Crystal record: Ni3CoPt4 (C2/m)

Ni3CoPt4 was derived from Fe3CoPd4 (C2/m) by replacing Pd by Pt, then replacing Fe by Ni.

How was it computed?
We optimised the atoms and lattice with plane-wave PBEsol in VASP, keeping the symmetry. We then ran r2SCAN (VASP) on the result. For comparison we relaxed it with the machine-learned potential PET-OMat-S.

Computing times, on virtual CPUs of a shared Intel Xeon server
Method | k-points | One run
PBEsol (VASP) | 11×11×6 | not given
r2SCAN (VASP) | 11×11×6 | not given
PET-OMat-S | n/a | under 1 s on 1 CPU
PBEsol+DMFT (w2dynamics) | 10×10×10 | 15 min on 16 CPUs
One run is the wall time to compute the 8-atom cell from scratch, at fixed geometry with those k-points, plus any analysis of its bands, orbitals and charges, which differs between methods. DMFT's k-points and times are for primitive cells, which can have fewer atoms, and one run covers its bands and all the iterations of its loop.

The density of states is a broadened average over interpolated bands, and can be 20% or more from the value at the Fermi level itself. The spins were started parallel, and another order may lie lower.

Where are the atoms?
data_Ni3CoPt4
_symmetry_space_group_name_H-M 'C2/m'
_symmetry_Int_Tables_number 12
_cell_length_a 8.132
_cell_length_b 3.779
_cell_length_c 7.566
_cell_angle_alpha 90
_cell_angle_beta 117.74
_cell_angle_gamma 90
loop_
_atom_site_label
_atom_site_fract_x
_atom_site_fract_y
_atom_site_fract_z
Ni1 0 0 0
Ni2 0.4993 0 0.2534
Co1 0 0 0.5
Pt1 0.2492 0 0.3747
Pt2 0.7488 0 0.1245

What does the calculation predict?
Property | PBEsol | PET-OMat-S | r2SCAN
Formation energy (eV/atom) | −0.092 | −0.100 | n/a
Spin moment per atom (μB) | 0.67 | n/a | 0.78
Volume per atom (Å³) | 12.86 | 13.35 | n/a
Bulk modulus (GPa) | n/a | 203 | n/a
Density of states at E_F (states/eV per atom) | 1.28 | n/a | 0.87

It has no band gap in PBEsol, and the states at the Fermi level are mainly Ni d and Pt d. Dynamical mean-field theory (PBEsol+DMFT in w2dynamics; U = 7.3 eV and J = 0.88 eV on Co d; U = 8.5 eV and J = 0.93 eV on Ni d) describes the paramagnet at 600 K. Such results depend on U and J. The paramagnet is a metal whose quasiparticles are damped, so its mass enhancement is rough. It has a mass enhancement of 2.0 and unscreened d moments of up to 1.3 μB.

What is known of its stability?
At 0 K, PET-OMat-S finds no imaginary vibration in a supercell of 64 atoms.